Relaxed structures: ZnO

The amount of Cu in ZnO was varied, by putting it in place of one Zn atom in cells of 32, 16 and 8 atoms. In each cell the atoms and the lattice relaxed.

Cu substituting for Zn in ZnO (P42/mnm), 6.25% Cu, spin-polarized, relaxed in PBEsol (GPAW):
{"group": "Imm2", "cell": {"a": 7.811, "b": 12.885, "c": 7.85}, "sites": [["Cu", "2a", 0, 0, 0.178], ["O", "4c", 0.1802, 0.5, 0.0023], ["O", "4c", 0.1819, 0, 0.9928], ["O", "4d", 0, 0.1233, 0.3212], ["O", "4d", 0, 0.1261, 0.6807], ["O", "4d", 0, 0.3735, 0.3188], ["O", "4d", 0, 0.3754, 0.6813], ["O", "8e", 0.1808, 0.2499, 0.0009], ["Zn", "2a", 0, 0, 0.8149], ["Zn", "2b", 0, 0.5, 0.1842], ["Zn", "2b", 0, 0.5, 0.8202], ["Zn", "4d", 0, 0.2478, 0.1822], ["Zn", "4d", 0, 0.2503, 0.8191], ["Zn", "8e", 0.1815, 0.3752, 0.5], ["Zn", "8e", 0.1818, 0.1247, 0.5004]]}

Cu substituting for Zn in ZnO (P42/mnm), 12.5% Cu, spin-polarized, relaxed in PBEsol (GPAW):
16
Lattice="5.5421 0.0298 3.2115 0.0298 5.5421 3.2115 -0.0298 -5.5421 3.2115" pbc="T T T"
O 0.961 -1.031 1.606
Cu 0.981 0.981 1.606
O 1.76 -3.752 3.229
Zn 1.757 -1.754 3.213
O 1.79 1.79 3.194
O 1.017 -0.968 4.817
Zn 4.508 -1.005 4.817
Zn 1.036 1.036 4.817
O 4.511 0.99 4.817
Zn 3.759 -3.755 6.422
Zn 1.757 -1.754 6.422
O 3.764 -1.749 6.441
Zn 3.788 1.787 6.424
O 3.793 3.793 6.405
Zn 4.551 -0.961 8.029
O 4.575 1.047 8.029

Cu substituting for Zn in ZnO (P42/mnm), 25% Cu, spin-polarized, relaxed in PBEsol (GPAW):
8
Lattice="0 0 3.1692 5.5651 0.0186 0 0.0186 5.5651 0" pbc="T T T"
O 1.795 1.795 0
Zn 3.806 1.785 0
Zn 1.785 3.806 0
O 3.783 3.783 0
Cu 1.035 1.035 1.585
O 4.556 0.999 1.585
O 0.999 4.556 1.585
Zn 4.575 4.575 1.585
